Relaxed structures: CaAl2HfO6

Hydrostatic pressure was applied to CaAl2HfO6. The atoms and the lattice relaxed at each pressure.

CaAl2HfO6 (Imm2), at 4 GPa, relaxed in PBE (VASP):
{"group": "Imm2", "cell": {"a": 5.226, "b": 7.418, "c": 5.144}, "sites": [["Al", "4d", 0, 0.2564, 0.4995], ["Ca", "2b", 0, 0.5, 0.9882], ["Hf", "2a", 0, 0, 0.0369], ["O", "2a", 0, 0, 0.6373], ["O", "2b", 0, 0.5, 0.4137], ["O", "8e", 0.2324, 0.1893, 0.2312]]}

CaAl2HfO6 (Imm2), at 8 GPa, relaxed in PBE (VASP):
{"group": "Imm2", "cell": {"a": 5.186, "b": 7.352, "c": 5.125}, "sites": [["Al", "4d", 0, 0.2554, 0.4998], ["Ca", "2b", 0, 0.5, 0.9891], ["Hf", "2a", 0, 0, 0.0353], ["O", "2a", 0, 0, 0.6346], ["O", "2b", 0, 0.5, 0.4142], ["O", "8e", 0.2329, 0.1901, 0.2318]]}

CaAl2HfO6 (Imm2), at 12 GPa, relaxed in PBE (VASP):
{"group": "Imm2", "cell": {"a": 5.149, "b": 7.293, "c": 5.106}, "sites": [["Al", "4d", 0, 0.2546, 0.5001], ["Ca", "2b", 0, 0.5, 0.9898], ["Hf", "2a", 0, 0, 0.0339], ["O", "2a", 0, 0, 0.6323], ["O", "2b", 0, 0.5, 0.4147], ["O", "8e", 0.2335, 0.1908, 0.2323]]}
